Relaxed structures: MgNb2C

In MgNb2C, a fraction x of the Mg atoms was replaced by Al. Every composition used one cell of 12 atoms with 3 of these sites, and the atoms and the lattice relaxed.

MgNb2C (Cm), relaxed in r2SCAN (our DFT code):
{"group": "Cm", "cell": {"a": 5.445, "b": 3.144, "c": 7.705, "beta": 103.63}, "sites": [["C", "2a", 0.3332, 0.5, 0.4994], ["Mg", "2a", 0.0003, 0, 0.0011], ["Nb", "2a", 0.2205, 0, 0.6611], ["Nb", "2a", 0.4464, 0, 0.3393]]}

MgNb2C (started in Cm), relaxed in PBEsol (our DFT code) (doubtful: it relaxed to a cell whose proportions differ from the given one's by over 8%):
{"group": "R3m", "cell": {"a": 3.129, "c": 22.252}, "sites": [["C", "3a", 0, 0, 0.8333], ["Mg", "3a", 0, 0, 0.0003], ["Nb", "3a", 0, 0, 0.2202], ["Nb", "3a", 0, 0, 0.4466]]}

MgNb2C (Cm), relaxed in vdW-DF3-opt2 (Quantum ESPRESSO):
{"group": "Cm", "cell": {"a": 5.439, "b": 3.14, "c": 7.645, "beta": 103.73}, "sites": [["C", "2a", 0.3332, 0.5, 0.4996], ["Mg", "2a", 0.0003, 0, 0.0009], ["Nb", "2a", 0.2207, 0, 0.6618], ["Nb", "2a", 0.4461, 0, 0.3386]]}

MgNb2C (Cm), relaxed in r2SCAN+SOC (our DFT code):
{"group": "Cm", "cell": {"a": 5.443, "b": 3.143, "c": 7.706, "beta": 103.61}, "sites": [["C", "2a", 0.1669, 0, 0.5006], ["Mg", "2a", 0.4997, 0.5, 0.9989], ["Nb", "2a", 0.0537, 0.5, 0.6608], ["Nb", "2a", 0.2795, 0.5, 0.3388]]}

MgNb2C (Cm), relaxed in HSE03 (our DFT code):
{"group": "Cm", "cell": {"a": 5.42, "b": 3.131, "c": 7.681, "beta": 103.61}, "sites": [["C", "2a", 0.1668, 0, 0.5004], ["Mg", "2a", 0.4998, 0.5, 0.999], ["Nb", "2a", 0.0533, 0.5, 0.6598], ["Nb", "2a", 0.2798, 0.5, 0.3399]]}

MgNb2C (Cm), relaxed in HSE06 (our DFT code):
{"group": "Cm", "cell": {"a": 5.415, "b": 3.129, "c": 7.677, "beta": 103.6}, "sites": [["C", "2a", 0.1667, 0, 0.5005], ["Mg", "2a", 0.4999, 0.5, 0.999], ["Nb", "2a", 0.0533, 0.5, 0.6599], ["Nb", "2a", 0.2797, 0.5, 0.3398]]}

Mg2AlNb6C3 (Cm), relaxed in PBEsol (our DFT code) (doubtful: it relaxed to a cell whose proportions differ from the given one's by over 8%):
{"group": "Cm", "cell": {"a": 5.394, "b": 9.339, "c": 7.45, "beta": 103.96}, "sites": [["Al", "2a", 0.4988, 0.5, 0.998], ["C", "2a", 0.1681, 0, 0.503], ["C", "4b", 0.1663, 0.3332, 0.4991], ["Mg", "4b", 0.4994, 0.1666, 0.9994], ["Nb", "2a", 0.0592, 0.5, 0.6665], ["Nb", "2a", 0.2818, 0.5, 0.3327], ["Nb", "4b", 0.0539, 0.1657, 0.6665], ["Nb", "4b", 0.2759, 0.1646, 0.3336]]}

Mg2AlNb6C3 (Cm), relaxed in vdW-DF3-opt2 (Quantum ESPRESSO):
{"group": "Cm", "cell": {"a": 5.413, "b": 9.374, "c": 7.464, "beta": 103.98}, "sites": [["Al", "2a", 0.001, 0, 0.0022], ["C", "2a", 0.3319, 0.5, 0.497], ["C", "4b", 0.3337, 0.1667, 0.5008], ["Mg", "4b", 0.0006, 0.3334, 0.0007], ["Nb", "2a", 0.2187, 0, 0.6685], ["Nb", "2a", 0.4405, 0, 0.3323], ["Nb", "4b", 0.2244, 0.3353, 0.6675], ["Nb", "4b", 0.4457, 0.3343, 0.3323]]}

Mg2AlNb6C3 (Cm), relaxed in r2SCAN+SOC (our DFT code):
{"group": "Cm", "cell": {"a": 5.417, "b": 9.378, "c": 7.516, "beta": 103.89}, "sites": [["Al", "2a", 0.0012, 0, 0.0024], ["C", "2a", 0.3319, 0.5, 0.497], ["C", "4b", 0.3335, 0.1667, 0.5005], ["Mg", "4b", 0.0007, 0.3333, 0.0009], ["Nb", "2a", 0.2186, 0, 0.6684], ["Nb", "2a", 0.4405, 0, 0.3326], ["Nb", "4b", 0.2242, 0.3353, 0.6671], ["Nb", "4b", 0.4459, 0.3345, 0.3327]]}

Mg2AlNb6C3 (Cm), relaxed in HSE03 (our DFT code):
{"group": "Cm", "cell": {"a": 5.397, "b": 9.343, "c": 7.489, "beta": 103.89}, "sites": [["Al", "2a", 0.0011, 0, 0.0025], ["C", "2a", 0.3321, 0.5, 0.4973], ["C", "4b", 0.3335, 0.1667, 0.5005], ["Mg", "4b", 0.0007, 0.3333, 0.0007], ["Nb", "2a", 0.2183, 0, 0.6672], ["Nb", "2a", 0.4414, 0, 0.3338], ["Nb", "4b", 0.2238, 0.3353, 0.6659], ["Nb", "4b", 0.446, 0.3344, 0.3339]]}

Mg2AlNb6C3 (Cm), relaxed in HSE06 (our DFT code):
{"group": "Cm", "cell": {"a": 5.392, "b": 9.333, "c": 7.486, "beta": 103.89}, "sites": [["Al", "2a", 0.0011, 0, 0.0025], ["C", "2a", 0.3322, 0.5, 0.4974], ["C", "4b", 0.3334, 0.1667, 0.5005], ["Mg", "4b", 0.0008, 0.3333, 0.0007], ["Nb", "2a", 0.2184, 0, 0.6674], ["Nb", "2a", 0.4414, 0, 0.3336], ["Nb", "4b", 0.2238, 0.3353, 0.666], ["Nb", "4b", 0.4459, 0.3345, 0.3337]]}

MgAl2Nb6C3 (Cm), relaxed in PBEsol (our DFT code) (doubtful: it relaxed to a cell whose proportions differ from the given one's by over 8%):
{"group": "Cm", "cell": {"a": 5.359, "b": 9.283, "c": 7.309, "beta": 104.15}, "sites": [["Al", "4b", 0.3338, 0.3335, 0.002], ["C", "2a", 0.1672, 0, 0.5018], ["C", "4b", 0.1661, 0.3333, 0.4984], ["Mg", "2a", 0.3345, 0, 0.0008], ["Nb", "2a", 0.0607, 0.5, 0.6718], ["Nb", "2a", 0.2796, 0.5, 0.3273], ["Nb", "4b", 0.0559, 0.1684, 0.6733], ["Nb", "4b", 0.2737, 0.1679, 0.3269]]}

MgAl2Nb6C3 (Cm), relaxed in HSE03 (our DFT code):
{"group": "Cm", "cell": {"a": 5.363, "b": 9.29, "c": 7.339, "beta": 104.1}, "sites": [["Al", "4b", 0.3328, 0.3336, 0.9977], ["C", "2a", 0.4997, 0, 0.4987], ["C", "4b", 0.0006, 0.1668, 0.5017], ["Mg", "2a", 0.3321, 0, 0.999], ["Nb", "2a", 0.1063, 0, 0.3287], ["Nb", "2a", 0.3871, 0.5, 0.6725], ["Nb", "4b", 0.1107, 0.3317, 0.327], ["Nb", "4b", 0.3929, 0.1679, 0.6729]]}

AlNb2C (Cm), relaxed in r2SCAN (our DFT code):
{"group": "Cm", "cell": {"a": 5.36, "b": 3.095, "c": 7.244, "beta": 104.28}, "sites": [["Al", "2a", 0.4992, 0.5, 0.9977], ["C", "2a", 0.167, 0, 0.5009], ["Nb", "2a", 0.0597, 0.5, 0.679], ["Nb", "2a", 0.2738, 0.5, 0.3215]]}

AlNb2C (started in Cm), relaxed in r2SCAN+SOC (our DFT code):
{"group": "R3m", "cell": {"a": 3.095, "c": 21.054}, "sites": [["Al", "3a", 0, 0, 0.0008], ["C", "3a", 0, 0, 0.833], ["Nb", "3a", 0, 0, 0.2262], ["Nb", "3a", 0, 0, 0.4403]]}

AlNb2C (started in Cm), relaxed in HSE03 (our DFT code):
{"group": "R3m", "cell": {"a": 3.085, "c": 20.965}, "sites": [["Al", "3a", 0, 0, 0.0008], ["C", "3a", 0, 0, 0.833], ["Nb", "3a", 0, 0, 0.2257], ["Nb", "3a", 0, 0, 0.4407]]}
